Relaxed structures: Ba3In2O6

Biaxial strain was applied to Ba3In2O6 in the (110) plane. Positive strain is tensile. The atoms and the rest of the lattice relaxed, so that the only stress is the imposed one.

Ba3In2O6 (I4/mmm), -2% biaxial strain in the (110) plane, relaxed in r2SCAN (our DFT code):
{"group": "Fmmm", "cell": {"a": 5.825, "b": 6.019, "c": 21.221}, "sites": [["Ba", "4a", 0, 0, 0], ["Ba", "8i", 0, 0, 0.1828], ["In", "8i", 0, 0, 0.3986], ["O", "8i", 0, 0, 0.3013], ["O", "16j", 0.25, 0.25, 0.0837]]}

Ba3In2O6 (I4/mmm), -2% biaxial strain in the (110) plane, relaxed in PBEsol (our DFT code):
{"group": "Fmmm", "cell": {"a": 5.802, "b": 5.999, "c": 20.989}, "sites": [["Ba", "4a", 0, 0, 0], ["Ba", "8i", 0, 0, 0.1824], ["In", "8i", 0, 0, 0.3987], ["O", "8i", 0, 0, 0.3004], ["O", "16j", 0.25, 0.25, 0.0833]]}

Ba3In2O6 (I4/mmm), -2% biaxial strain in the (110) plane, relaxed in BEEF-vdW (VASP):
{"group": "Fmmm", "cell": {"a": 5.916, "b": 6.109, "c": 21.436}, "sites": [["Ba", "4a", 0, 0, 0], ["Ba", "8i", 0, 0, 0.1829], ["In", "8i", 0, 0, 0.3985], ["O", "8i", 0, 0, 0.3007], ["O", "16j", 0.25, 0.25, 0.0834]]}

Ba3In2O6 (I4/mmm), -1% biaxial strain in the (110) plane, relaxed in r2SCAN (our DFT code):
{"group": "Fmmm", "cell": {"a": 5.884, "b": 5.98, "c": 21.437}, "sites": [["Ba", "4a", 0, 0, 0], ["Ba", "8i", 0, 0, 0.183], ["In", "8i", 0, 0, 0.3981], ["O", "8i", 0, 0, 0.3015], ["O", "16j", 0.25, 0.25, 0.0838]]}

Ba3In2O6 (I4/mmm), -1% biaxial strain in the (110) plane, relaxed in PBEsol (our DFT code):
{"group": "Fmmm", "cell": {"a": 5.861, "b": 5.959, "c": 21.203}, "sites": [["Ba", "4a", 0, 0, 0], ["Ba", "8i", 0, 0, 0.1826], ["In", "8i", 0, 0, 0.3981], ["O", "8i", 0, 0, 0.3005], ["O", "16j", 0.25, 0.25, 0.0834]]}

Ba3In2O6 (I4/mmm), -1% biaxial strain in the (110) plane, relaxed in BEEF-vdW (VASP):
{"group": "Fmmm", "cell": {"a": 5.977, "b": 6.072, "c": 21.655}, "sites": [["Ba", "4a", 0, 0, 0], ["Ba", "8i", 0, 0, 0.1831], ["In", "8i", 0, 0, 0.398], ["O", "8i", 0, 0, 0.3008], ["O", "16j", 0.25, 0.25, 0.0836]]}

Ba3In2O6 (I4/mmm), +1% biaxial strain in the (110) plane, relaxed in r2SCAN (our DFT code):
{"group": "Fmmm", "cell": {"a": 5.908, "b": 6.003, "c": 21.87}, "sites": [["Ba", "4a", 0, 0, 0], ["Ba", "8i", 0, 0, 0.1833], ["In", "8i", 0, 0, 0.3973], ["O", "8i", 0, 0, 0.3018], ["O", "16j", 0.25, 0.25, 0.0842]]}

Ba3In2O6 (I4/mmm), +1% biaxial strain in the (110) plane, relaxed in PBEsol (our DFT code):
{"group": "Fmmm", "cell": {"a": 5.883, "b": 5.979, "c": 21.631}, "sites": [["Ba", "4a", 0, 0, 0], ["Ba", "8i", 0, 0, 0.183], ["In", "8i", 0, 0, 0.3971], ["O", "8i", 0, 0, 0.3007], ["O", "16j", 0.25, 0.25, 0.0838]]}

Ba3In2O6 (I4/mmm), +1% biaxial strain in the (110) plane, relaxed in BEEF-vdW (VASP):
{"group": "Fmmm", "cell": {"a": 6.003, "b": 6.097, "c": 22.092}, "sites": [["Ba", "4b", 0, 0, 0.5], ["Ba", "8i", 0, 0, 0.3166], ["In", "8i", 0, 0, 0.1029], ["O", "8i", 0, 0, 0.1988], ["O", "16j", 0.25, 0.25, 0.0839]]}

Ba3In2O6 (I4/mmm), +2% biaxial strain in the (110) plane, relaxed in r2SCAN (our DFT code):
{"group": "Fmmm", "cell": {"a": 5.874, "b": 6.062, "c": 22.087}, "sites": [["Ba", "4a", 0, 0, 0], ["Ba", "8i", 0, 0, 0.1834], ["In", "8i", 0, 0, 0.397], ["O", "8i", 0, 0, 0.3021], ["O", "16j", 0.25, 0.25, 0.0843]]}

Ba3In2O6 (I4/mmm), +2% biaxial strain in the (110) plane, relaxed in PBEsol (our DFT code):
{"group": "Fmmm", "cell": {"a": 5.847, "b": 6.038, "c": 21.846}, "sites": [["Ba", "4b", 0, 0, 0.5], ["Ba", "8i", 0, 0, 0.3168], ["In", "8i", 0, 0, 0.1032], ["O", "8i", 0, 0, 0.199], ["O", "16j", 0.25, 0.25, 0.0839]]}

Ba3In2O6 (I4/mmm), +2% biaxial strain in the (110) plane, relaxed in BEEF-vdW (VASP):
{"group": "Fmmm", "cell": {"a": 5.971, "b": 6.158, "c": 22.311}, "sites": [["Ba", "4a", 0, 0, 0], ["Ba", "8i", 0, 0, 0.1835], ["In", "8i", 0, 0, 0.3968], ["O", "8i", 0, 0, 0.3014], ["O", "16j", 0.25, 0.25, 0.084]]}

Ba3In2O6 (I4/mmm), +2% biaxial strain in the (110) plane, other dimensions held, relaxed in r2SCAN (our DFT code):
{"group": "Fmmm", "cell": {"a": 5.943, "b": 6.062, "c": 22.087}, "sites": [["Ba", "4a", 0, 0, 0], ["Ba", "8i", 0, 0, 0.1832], ["In", "8i", 0, 0, 0.3969], ["O", "8i", 0, 0, 0.3022], ["O", "16j", 0.25, 0.25, 0.0845]]}

Ba3In2O6 (I4/mmm), +2% biaxial strain in the (110) plane, other dimensions held, relaxed in PBEsol (our DFT code):
{"group": "Fmmm", "cell": {"a": 5.92, "b": 6.038, "c": 21.846}, "sites": [["Ba", "4a", 0, 0, 0], ["Ba", "8i", 0, 0, 0.1831], ["In", "8i", 0, 0, 0.3967], ["O", "8i", 0, 0, 0.301], ["O", "16j", 0.25, 0.25, 0.0841]]}

Ba3In2O6 (I4/mmm), +2% biaxial strain in the (110) plane, other dimensions held, relaxed in BEEF-vdW (VASP):
{"group": "Fmmm", "cell": {"a": 6.037, "b": 6.158, "c": 22.311}, "sites": [["Ba", "4a", 0, 0, 0], ["Ba", "8i", 0, 0, 0.1834], ["In", "8i", 0, 0, 0.3967], ["O", "8i", 0, 0, 0.3014], ["O", "16j", 0.25, 0.25, 0.0842]]}
